Relaxed structures: NbSe2

Sheets with different numbers of (0001) layers were taken from layered NbSe2, stacked as in the bulk. Each sheet stands free in vacuum, and its atoms and in-plane lattice relaxed.

A sheet of NbSe2 (P63/mmc), 1 layer, relaxed in r2SCAN+rVV10 (VASP):
3
Lattice="3.4784 0 0 -1.7392 3.0123 0 0 0 16.3553" pbc="T T F"
Se 0 2.008 6.508
Nb 0 0 8.178
Se 0 2.008 9.847

A sheet of NbSe2 (P63/mmc), 2 layers, relaxed in r2SCAN+rVV10 (VASP):
6
Lattice="3.477 0 0 -1.7385 3.0111 0 0 0 22.4366" pbc="T T F"
Se 0 2.007 6.358
Nb 0 0 8.035
Se 0 2.007 9.698
Se 1.738 1.004 12.739
Nb 0 0 14.401
Se 1.738 1.004 16.079
